Trigonal K2PbSnAs2 from first principles

The starting structure is a calculated one from the Open Quantum Materials Database.

Method
Structure relaxed by HSE06 in our DFT code. Also run on that structure: r2SCAN+rVV10+SOC (our DFT code). Relaxed separately: r2SCAN (our DFT code) and the machine-learned potential PET-MAD-S 1.6+D3(BJ).

Computing times, on virtual CPUs of a shared AMD EPYC server
Method | k-points | One run
HSE06 (our DFT code) | 7×7×2 | 91 s on 2 CPUs
HSE06 (VASP) | 5×5×2 | not given
r2SCAN (our DFT code) | 7×7×2 | 39 s on 1 CPU
r2SCAN+rVV10+SOC (our DFT code) | 7×7×2 | 64 s on 2 CPUs
TM (VASP) | 7×7×2 | not given
HISS+SOC (our DFT code) | 4×4×1 | 2.9 min on 2 CPUs
PET-MAD-S 1.6+D3(BJ) | n/a | under 1 s on 1 CPU
One run is the wall time to compute the 6-atom cell from scratch, at fixed geometry with those k-points, plus any analysis of its bands, orbitals and charges, which differs between methods. Semilocal runs correct the energies, forces and stresses of HSE06 (VASP) for a coarse k-mesh, and a single run's time leaves them out.

Properties
Property | Method and value
Band gap (eV) | HSE06 gives 0.63, r2SCAN gives 0.51, r2SCAN+rVV10+SOC gives 0.42
Formation energy (eV/atom) | HSE06 gives −0.410, r2SCAN gives −0.487, PET-MAD-S 1.6+D3(BJ) gives −0.512
Volume per atom (Å³) | HSE06 gives 32.66, r2SCAN gives 32.48, PET-MAD-S 1.6+D3(BJ) gives 31.23
Bulk modulus (GPa) | PET-MAD-S 1.6+D3(BJ) gives 29
Harmonic-mean electron mass (m_e) | r2SCAN gives 0.147
Harmonic-mean hole mass (m_e) | r2SCAN gives 0.38, r2SCAN+rVV10+SOC gives 0.28

In HSE06 the gap is indirect. BLYP in our DFT code disagrees on the harmonic-mean electron mass, giving 0.800 m_e.

Stability
At 0 K, PBEsol in the program GPAW finds no imaginary vibration at the zone centre.

Structure
The crystal is trigonal (P3m1). Its primitive cell in JSON:
{"lattice_angstrom": [[2.0993, -3.6361, 0.0], [-4.1986, 0.0, 0.0], [0.0, 0.0, -12.8373]], "species": ["K", "K", "As", "As", "Sn", "Pb"], "fractional": [[0.0, 0.0, 0.0003], [0.3333, 0.6667, 0.5017], [0.0, 0.0, 0.6762], [0.3333, 0.6667, 0.1731], [0.6667, 0.3333, 0.7772], [0.6667, 0.3333, 0.2802]]}